Tetragonal Sc4AlGaN6 from first principles

Sc4AlGaN6 was modelled from Sc2InN3 (I4/mmm; itself made from ScN by substitution) by replacing In by Ga, then making a 1 + 1 superlattice of Ga and Al (001) planes.

VASP relaxed the cell in PBEsol, with PBE PAW potentials (N, Al, Sc_sv, Ga_d), a 520 eV cutoff, Gaussian smearing of 0.02 eV. That geometry also served for the hybrid PBE0 (VASP) and SCAN (GPAW). A copy was also relaxed with the machine-learned potential SevenNet-0.

Computing times, on virtual CPUs of a shared server
Method | k-points | One run
PBEsol (VASP) | 9×9×2 | not given
SCAN (GPAW) | 9×9×2 | 42 min on 4 CPUs
PBE0 (VASP) | 5×5×1 | not given
SevenNet-0 | n/a | under 1 s on 1 CPU
One run is the wall time to compute the 12-atom cell from scratch, at fixed geometry with those k-points, plus any analysis of its bands, orbitals and charges, which differs between methods.

Property | Method and value
Band gap (eV) | PBEsol gives 0.21, PBE0 gives 2.06, SCAN gives 0.76
Formation energy (eV/atom) | PBEsol gives −1.572, SevenNet-0 gives −1.481
Volume per atom (Å³) | PBEsol gives 10.55, SevenNet-0 gives 10.74
Bulk modulus (GPa) | SevenNet-0 gives 236

The PBEsol gap is so narrow that the bands may be crossed or inverted.

At 0 K, SevenNet-0 finds it unstable, with imaginary vibration at the zone centre (down to 147i cm⁻¹).

{"space_group": "P4/mmm (No. 123)", "abc_angstrom": [3.112, 3.112, 13.069], "angles": [90, 90, 90], "sites": [["N", "2g", 0, 0, 0.3346], ["N", "2h", 0.5, 0.5, 0.1583], ["N", "1a", 0, 0, 0], ["N", "1d", 0.5, 0.5, 0.5], ["Sc", "2g", 0, 0, 0.1613], ["Sc", "2h", 0.5, 0.5, 0.335], ["Al", "1c", 0.5, 0.5, 0], ["Ga", "1b", 0, 0, 0.5]]}

Sc has 6 N at 2.11 to 2.31 Å; Al has 6 N at 2.07 to 2.20 Å; Ga has 6 N at 2.16 to 2.20 Å.